Relaxed structures: Pb3Se4

In Pb3Se4, every Pb atom was replaced by Si, Ge or Sn. Each began in the structure of Pb3Se4, and the atoms and the lattice relaxed within its symmetry.

Pb3Se4 (Pbam), relaxed in HISS (doubtful: it relaxed to a cell whose proportions differ from the given one's by over 8%):
{"group": "Pbam", "cell": {"a": 8.254, "b": 12.072, "c": 4.231}, "sites": [["Pb", "2a", 0, 0, 0], ["Pb", "4h", 0.1093, 0.7055, 0.5], ["Se", "4g", 0.1292, 0.2059, 0], ["Se", "4h", 0.2097, 0.9314, 0.5]]}

Si3Se4 (Pbam), relaxed in PBEsol:
{"group": "Pbam", "cell": {"a": 7.525, "b": 10.426, "c": 3.608}, "sites": [["Se", "4g", 0.0047, 0.2476, 0], ["Se", "4h", 0.2369, 0.9967, 0.5], ["Si", "2a", 0, 0, 0], ["Si", "4h", 0.2473, 0.7538, 0.5]]}

Si3Se4 (Pbam), relaxed in r2SCAN (doubtful: it relaxed to a cell whose proportions differ from the given one's by over 8%):
{"group": "Pbam", "cell": {"a": 8.217, "b": 10.97, "c": 3.574}, "sites": [["Se", "4g", 0.0081, 0.7625, 0], ["Se", "4h", 0.2169, 0.9952, 0.5], ["Si", "2a", 0, 0, 0], ["Si", "4h", 0.2103, 0.7741, 0.5]]}

Ge3Se4 (Pbam), relaxed in PBEsol:
{"group": "Pbam", "cell": {"a": 7.778, "b": 11.265, "c": 3.773}, "sites": [["Ge", "2a", 0, 0, 0], ["Ge", "4h", 0.1238, 0.729, 0.5], ["Se", "4g", 0.1056, 0.2152, 0], ["Se", "4h", 0.2182, 0.9436, 0.5]]}

Sn3Se4 (Pbam), relaxed in PBEsol:
{"group": "Pbam", "cell": {"a": 8.138, "b": 11.758, "c": 4.032}, "sites": [["Se", "4g", 0.1208, 0.214, 0], ["Se", "4h", 0.2134, 0.936, 0.5], ["Sn", "2a", 0, 0, 0], ["Sn", "4h", 0.1264, 0.7081, 0.5]]}

Sn3Se4 (Pbam), relaxed in HISS (doubtful: it relaxed to a cell whose proportions differ from the given one's by over 8%):
{"group": "Pbam", "cell": {"a": 8.994, "b": 11.74, "c": 3.948}, "sites": [["Se", "4g", 0.1264, 0.2061, 0], ["Se", "4h", 0.1847, 0.9294, 0.5], ["Sn", "2a", 0, 0, 0], ["Sn", "4h", 0.1619, 0.693, 0.5]]}

Sn3Se4 (Pbam), held on the lattice of Pb3Se4, relaxed in r2SCAN (doubtful: it relaxed to a cell whose proportions differ from the given one's by over 8%):
{"group": "Pbam", "cell": {"a": 8.276, "b": 12.159, "c": 4.258}, "sites": [["Se", "4g", 0.1306, 0.2012, 0], ["Se", "4h", 0.1985, 0.931, 0.5], ["Sn", "2a", 0, 0, 0], ["Sn", "4h", 0.0738, 0.721, 0.5]]}

Sn3Se4 (Pbam), held on the lattice of Pb3Se4, relaxed in HISS (doubtful: it relaxed to a cell whose proportions differ from the given one's by over 8%):
{"group": "Pbam", "cell": {"a": 8.241, "b": 12.095, "c": 4.232}, "sites": [["Se", "4g", 0.1335, 0.1971, 0], ["Se", "4h", 0.1933, 0.9285, 0.5], ["Sn", "2a", 0, 0, 0], ["Sn", "4h", 0.0637, 0.7204, 0.5]]}
